ScInCdSe3 (Cmcm)

This crystal was built from ScInZnSe3 (Cmcm) by replacing Zn by Cd.

PBEsol: plane-wave DFT (our DFT code), gave the structure
HSE06: hybrid DFT (our DFT code), relaxed for itself
MACE-MPA-0: machine-learned potential, relaxed for itself
r2SCAN: meta-GGA DFT (our DFT code), relaxed for itself

Computing times, on virtual CPUs of a shared AMD EPYC server
Method | k-points | One run
PBEsol (our DFT code) | 7×7×3 | 73 s on 1 CPU
r2SCAN (our DFT code) | 7×7×3 | 68 s on 1 CPU
TM (VASP) | 7×7×3 | not given
r2SCAN0 (our DFT code) | 4×4×2 | 78 s on 4 CPUs
HSE06 (our DFT code) | 4×4×2 | 83 s on 2 CPUs
MACE-MPA-0 | n/a | under 1 s on 1 CPU
One run is the wall time to compute the 12-atom cell from scratch, at fixed geometry with those k-points, plus any analysis of its bands, orbitals and charges, which differs between methods. Semilocal runs correct the energies, forces and stresses of r2SCAN0 (our DFT code) and HSE06 (our DFT code) for a coarse k-mesh, and a single run's time leaves them out.

A machine-learned potential finds that this structure, once disturbed, distorts and gains at least 5 meV per atom. The HSE06 k-mesh is coarse, which can put its gap about 0.05 eV off. A review of the runs doubts the band gap, volume per atom, harmonic-mean electron mass, harmonic-mean hole mass and bulk modulus from r2SCAN (our DFT code), r2SCAN0 (our DFT code) and HSE06 (our DFT code), as this method may have relaxed the cell to another structure than the given one. A review of the runs doubts the band gap from r2SCAN0 (our DFT code), as the step to a band edge, which was taken from another method's bands, may not hold here.

{"space_group": "Cmcm (No. 63)", "abc_angstrom": [3.986, 14.023, 10.57], "angles": [90, 90, 90], "sites": [["Sc", "4a", 0, 0, 0], ["Cd", "4c", 0, 0.5558, 0.25], ["Se", "4c", 0, 0.069, 0.75], ["Se", "8f", 0, 0.6326, 0.0307], ["In", "4c", 0, 0.2626, 0.25]]}

Sc has 6 Se at 2.75 to 2.81 Å.

Property | PBEsol | HSE06 | MACE-MPA-0 | r2SCAN
Band gap (eV) | 0.99 | 1.88 | n/a | 1.40
Formation energy (eV/atom) | −0.891 | −1.059 | −0.912 | −1.077
Volume per atom (Å³) | 24.62 | 27.19 | 26.76 | 26.45
Bulk modulus (GPa) | 33 | 19 | n/a | 23
Harmonic-mean electron mass (m_e) | 0.619 | 0.706 | n/a | n/a
Harmonic-mean hole mass (m_e) | 0.43 | 1.61 | n/a | 0.78
Long-wavelength refractive index | 3.47 | n/a | n/a | 3.08

In PBEsol the gap is indirect. In GPAW, PBEsol gives a harmonic-mean hole mass of 0.57 m_e. r2SCAN0 typically makes a semiconductor's gap 0.7 eV too wide. The hybrid r2SCAN0 in our DFT code disagrees on the band gap, giving 2.58 eV.

At 0 K, PBEsol finds it unstable, with imaginary vibration at the zone centre (down to 29i cm⁻¹).